Relaxed structures: Fe3Ni2

In Fe3Ni2, every Fe atom was replaced by Mn, Mo or Ru. Each began in the structure of Fe3Ni2, and the atoms and the lattice relaxed within its symmetry.

Fe3Ni2 (C2/m), spin-polarized, relaxed in HSE06:
{"group": "C2/m", "cell": {"a": 11.879, "b": 4.117, "c": 2.476, "beta": 100.09}, "sites": [["Fe", "2c", 0, 0, 0.5], ["Fe", "4i", 0.1018, 0.5, 0.9134], ["Ni", "4i", 0.2, 0, 0.2876]]}

Mo3Ni2 (C2/m), relaxed in PBEsol:
{"group": "C2/m", "cell": {"a": 12.413, "b": 4.229, "c": 2.577, "beta": 101.36}, "sites": [["Mo", "2c", 0, 0, 0.5], ["Mo", "4i", 0.1163, 0.5, 0.3294], ["Ni", "4i", 0.1988, 0, 0.9857]]}

Mo3Ni2 (C2/m), relaxed in r2SCAN:
{"group": "C2/m", "cell": {"a": 12.437, "b": 4.258, "c": 2.591, "beta": 101.06}, "sites": [["Mo", "2c", 0, 0, 0.5], ["Mo", "4i", 0.1163, 0.5, 0.3282], ["Ni", "4i", 0.1987, 0, 0.9919]]}

Mo3Ni2 (C2/m), relaxed in HSE06:
{"group": "C2/m", "cell": {"a": 12.345, "b": 4.25, "c": 2.577, "beta": 100.66}, "sites": [["Mo", "2c", 0, 0, 0.5], ["Mo", "4i", 0.1152, 0.5, 0.3209], ["Ni", "4i", 0.1988, 0, 0.0031]]}

Ru3Ni2 (Cmmm), relaxed in r2SCAN:
{"group": "Cmmm", "cell": {"a": 3.903, "b": 12.226, "c": 2.597}, "sites": [["Ni", "4j", 0, 0.2003, 0.5], ["Ru", "2d", 0, 0, 0.5], ["Ru", "4i", 0, 0.393, 0]]}

Mo3Ni2 (C2/m), held on the lattice of Fe3Ni2, relaxed in PBEsol:
{"group": "C2/m", "cell": {"a": 11.47, "b": 3.982, "c": 2.421, "beta": 99.7}, "sites": [["Mo", "2c", 0, 0, 0.5], ["Mo", "4i", 0.1159, 0.5, 0.907], ["Ni", "4i", 0.1997, 0, 0.4152]]}

Mo3Ni2 (C2/m), held on the lattice of Fe3Ni2, relaxed in r2SCAN:
{"group": "C2/m", "cell": {"a": 11.529, "b": 4.064, "c": 2.458, "beta": 100.16}, "sites": [["Mo", "2c", 0, 0, 0.5], ["Mo", "4i", 0.1158, 0.5, 0.9065], ["Ni", "4i", 0.1995, 0, 0.4057]]}

Mo3Ni2 (C2/m), held on the lattice of Fe3Ni2, relaxed in HSE06:
{"group": "C2/m", "cell": {"a": 11.881, "b": 4.116, "c": 2.476, "beta": 100.04}, "sites": [["Mo", "2c", 0, 0, 0.5], ["Mo", "4i", 0.1157, 0.5, 0.9071], ["Ni", "4i", 0.1998, 0, 0.4064]]}
